Relaxed structures: RuO2

In RuO2, one O atom in 16 was replaced by C, Si or Br. All runs used one cell of 24 atoms, in which the atoms and the lattice relaxed.

C substituting for O in RuO2 (P42/mnm), 1 in 16, relaxed in r2SCAN:
{"group": "Imm2", "cell": {"a": 6.391, "b": 12.198, "c": 6.471}, "sites": [["C", "2a", 0, 0, 0.711], ["O", "2a", 0, 0, 0.2944], ["O", "2b", 0, 0.5, 0.3075], ["O", "2b", 0, 0.5, 0.6979], ["O", "4d", 0, 0.2461, 0.6948], ["O", "4d", 0, 0.2516, 0.3058], ["O", "8e", 0.1933, 0.3765, 0.9988], ["O", "8e", 0.199, 0.1268, 0.0017], ["Ru", "2a", 0, 0, 0.9858], ["Ru", "2b", 0, 0.5, 0.0026], ["Ru", "4d", 0, 0.112, 0.4958], ["Ru", "4d", 0, 0.2495, 0.0003], ["Ru", "4d", 0, 0.3727, 0.5027]]}

C substituting for O in RuO2 (P42/mnm), 1 in 16, relaxed in PBEsol:
{"group": "Imm2", "cell": {"a": 6.37, "b": 12.137, "c": 6.454}, "sites": [["C", "2a", 0, 0, 0.7104], ["O", "2a", 0, 0, 0.2942], ["O", "2b", 0, 0.5, 0.308], ["O", "2b", 0, 0.5, 0.6969], ["O", "4d", 0, 0.2461, 0.6939], ["O", "4d", 0, 0.252, 0.3061], ["O", "8e", 0.1931, 0.3762, 0.9987], ["O", "8e", 0.1984, 0.1265, 0.0018], ["Ru", "2a", 0, 0, 0.9881], ["Ru", "2b", 0, 0.5, 0.0022], ["Ru", "4d", 0, 0.1121, 0.4965], ["Ru", "4d", 0, 0.2493, 0.0003], ["Ru", "4d", 0, 0.3729, 0.5023]]}

C substituting for O in RuO2 (P42/mnm), 1 in 16, relaxed in HSE06:
{"group": "Imm2", "cell": {"a": 6.352, "b": 12.149, "c": 6.423}, "sites": [["C", "2a", 0, 0, 0.7131], ["O", "2a", 0, 0, 0.295], ["O", "2b", 0, 0.5, 0.307], ["O", "2b", 0, 0.5, 0.7006], ["O", "4d", 0, 0.2458, 0.6974], ["O", "4d", 0, 0.2509, 0.303], ["O", "8e", 0.1941, 0.3777, 0.9996], ["O", "8e", 0.2005, 0.1269, 0.0006], ["Ru", "2a", 0, 0, 0.9843], ["Ru", "2b", 0, 0.5, 0.005], ["Ru", "4d", 0, 0.1122, 0.4932], ["Ru", "4d", 0, 0.2501, 0.0003], ["Ru", "4d", 0, 0.3726, 0.5033]]}

C substituting for O in RuO2 (P42/mnm), 1 in 16, relaxed in HISS:
{"group": "Imm2", "cell": {"a": 6.301, "b": 12.277, "c": 6.373}, "sites": [["C", "2a", 0, 0, 0.717], ["O", "2a", 0, 0, 0.2994], ["O", "2b", 0, 0.5, 0.3041], ["O", "2b", 0, 0.5, 0.7081], ["O", "4d", 0, 0.2467, 0.7005], ["O", "4d", 0, 0.2506, 0.2975], ["O", "8e", 0.2004, 0.3766, 0.0009], ["O", "8e", 0.2029, 0.1263, 0.0005], ["Ru", "2a", 0, 0, 0.9767], ["Ru", "2b", 0, 0.5, 0.0076], ["Ru", "4d", 0, 0.1176, 0.4879], ["Ru", "4d", 0, 0.2502, 0.9999], ["Ru", "4d", 0, 0.3735, 0.505]]}

Si substituting for O in RuO2 (P42/mnm), 1 in 16, relaxed in r2SCAN:
{"group": "Imm2", "cell": {"a": 6.357, "b": 12.448, "c": 6.624}, "sites": [["O", "2a", 0, 0, 0.6502], ["O", "2b", 0, 0.5, 0.3183], ["O", "2b", 0, 0.5, 0.7038], ["O", "4d", 0, 0.2528, 0.2999], ["O", "4d", 0, 0.265, 0.7212], ["O", "8e", 0.1931, 0.3747, 0.0145], ["O", "8e", 0.1949, 0.1252, 0.9882], ["Ru", "2a", 0, 0, 0.9482], ["Ru", "2b", 0, 0.5, 0.0206], ["Ru", "4d", 0, 0.1372, 0.4967], ["Ru", "4d", 0, 0.2517, 0.0026], ["Ru", "4d", 0, 0.3749, 0.5101], ["Si", "2a", 0, 0, 0.287]]}

Si substituting for O in RuO2 (P42/mnm), 1 in 16, relaxed in PBEsol:
{"group": "Imm2", "cell": {"a": 6.346, "b": 12.308, "c": 6.629}, "sites": [["O", "2a", 0, 0, 0.3529], ["O", "2b", 0, 0.5, 0.2972], ["O", "2b", 0, 0.5, 0.6814], ["O", "4d", 0, 0.253, 0.7026], ["O", "4d", 0, 0.2641, 0.2771], ["O", "8e", 0.1931, 0.3748, 0.9857], ["O", "8e", 0.1948, 0.1252, 0.011], ["Ru", "2a", 0, 0, 0.0527], ["Ru", "2b", 0, 0.5, 0.9804], ["Ru", "4d", 0, 0.139, 0.5005], ["Ru", "4d", 0, 0.2516, 0.9964], ["Ru", "4d", 0, 0.3736, 0.4906], ["Si", "2a", 0, 0, 0.7146]]}

Si substituting for O in RuO2 (P42/mnm), 1 in 16, relaxed in HSE06:
{"group": "Imm2", "cell": {"a": 6.292, "b": 12.498, "c": 6.546}, "sites": [["O", "2a", 0, 0, 0.3448], ["O", "2b", 0, 0.5, 0.2925], ["O", "2b", 0, 0.5, 0.6868], ["O", "4d", 0, 0.2523, 0.6949], ["O", "4d", 0, 0.2646, 0.2799], ["O", "8e", 0.1941, 0.3736, 0.9874], ["O", "8e", 0.1943, 0.1245, 0.0122], ["Ru", "2a", 0, 0, 0.0516], ["Ru", "2b", 0, 0.5, 0.9829], ["Ru", "4d", 0, 0.1357, 0.5053], ["Ru", "4d", 0, 0.2514, 0.9976], ["Ru", "4d", 0, 0.3769, 0.4893], ["Si", "2a", 0, 0, 0.7091]]}

Si substituting for O in RuO2 (P42/mnm), 1 in 16, relaxed in HISS:
{"group": "Imm2", "cell": {"a": 6.255, "b": 12.598, "c": 6.517}, "sites": [["O", "2a", 0, 0, 0.6535], ["O", "2b", 0, 0.5, 0.304], ["O", "2b", 0, 0.5, 0.7125], ["O", "4d", 0, 0.2544, 0.3085], ["O", "4d", 0, 0.2624, 0.7236], ["O", "8e", 0.1971, 0.3733, 0.0127], ["O", "8e", 0.1977, 0.1225, 0.9892], ["Ru", "2a", 0, 0, 0.9407], ["Ru", "2b", 0, 0.5, 0.0163], ["Ru", "4d", 0, 0.1352, 0.492], ["Ru", "4d", 0, 0.2519, 0.005], ["Ru", "4d", 0, 0.3789, 0.5104], ["Si", "2a", 0, 0, 0.2865]]}

Br substituting for O in RuO2 (P42/mnm), 1 in 16, relaxed in r2SCAN:
{"group": "Imm2", "cell": {"a": 6.325, "b": 12.565, "c": 6.635}, "sites": [["Br", "2a", 0, 0, 0.2884], ["O", "2a", 0, 0, 0.671], ["O", "2b", 0, 0.5, 0.3124], ["O", "2b", 0, 0.5, 0.6991], ["O", "4d", 0, 0.2536, 0.309], ["O", "4d", 0, 0.2597, 0.7094], ["O", "8e", 0.192, 0.3728, 0.0152], ["O", "8e", 0.1947, 0.1256, 0.9817], ["Ru", "2a", 0, 0, 0.9438], ["Ru", "2b", 0, 0.5, 0.0138], ["Ru", "4d", 0, 0.139, 0.5138], ["Ru", "4d", 0, 0.2507, 0.0048], ["Ru", "4d", 0, 0.3781, 0.5049]]}

Br substituting for O in RuO2 (P42/mnm), 1 in 16, relaxed in PBEsol:
{"group": "Imm2", "cell": {"a": 6.309, "b": 12.462, "c": 6.617}, "sites": [["Br", "2a", 0, 0, 0.2882], ["O", "2a", 0, 0, 0.6686], ["O", "2b", 0, 0.5, 0.3141], ["O", "2b", 0, 0.5, 0.6981], ["O", "4d", 0, 0.254, 0.3067], ["O", "4d", 0, 0.2596, 0.7114], ["O", "8e", 0.1916, 0.3731, 0.0151], ["O", "8e", 0.1941, 0.1257, 0.9824], ["Ru", "2a", 0, 0, 0.9435], ["Ru", "2b", 0, 0.5, 0.0134], ["Ru", "4d", 0, 0.1395, 0.5138], ["Ru", "4d", 0, 0.2505, 0.0053], ["Ru", "4d", 0, 0.3771, 0.505]]}

Br substituting for O in RuO2 (P42/mnm), 1 in 16, relaxed in HSE06:
{"group": "Imm2", "cell": {"a": 6.279, "b": 12.547, "c": 6.572}, "sites": [["Br", "2a", 0, 0, 0.7116], ["O", "2a", 0, 0, 0.3255], ["O", "2b", 0, 0.5, 0.2981], ["O", "2b", 0, 0.5, 0.6923], ["O", "4d", 0, 0.2533, 0.6904], ["O", "4d", 0, 0.2589, 0.2907], ["O", "8e", 0.1938, 0.3719, 0.9854], ["O", "8e", 0.1971, 0.125, 0.0185], ["Ru", "2a", 0, 0, 0.0534], ["Ru", "2b", 0, 0.5, 0.9861], ["Ru", "4d", 0, 0.1378, 0.4872], ["Ru", "4d", 0, 0.2511, 0.9949], ["Ru", "4d", 0, 0.3787, 0.4956]]}

Br substituting for O in RuO2 (P42/mnm), 1 in 16, relaxed in HISS:
{"group": "Imm2", "cell": {"a": 6.269, "b": 12.554, "c": 6.544}, "sites": [["Br", "2a", 0, 0, 0.2875], ["O", "2a", 0, 0, 0.6761], ["O", "2b", 0, 0.5, 0.301], ["O", "2b", 0, 0.5, 0.7058], ["O", "4d", 0, 0.2533, 0.3069], ["O", "4d", 0, 0.2579, 0.7139], ["O", "8e", 0.1973, 0.3713, 0.0142], ["O", "8e", 0.2002, 0.1245, 0.9816], ["Ru", "2a", 0, 0, 0.9461], ["Ru", "2b", 0, 0.5, 0.013], ["Ru", "4d", 0, 0.138, 0.5128], ["Ru", "4d", 0, 0.2508, 0.0057], ["Ru", "4d", 0, 0.3787, 0.5045]]}
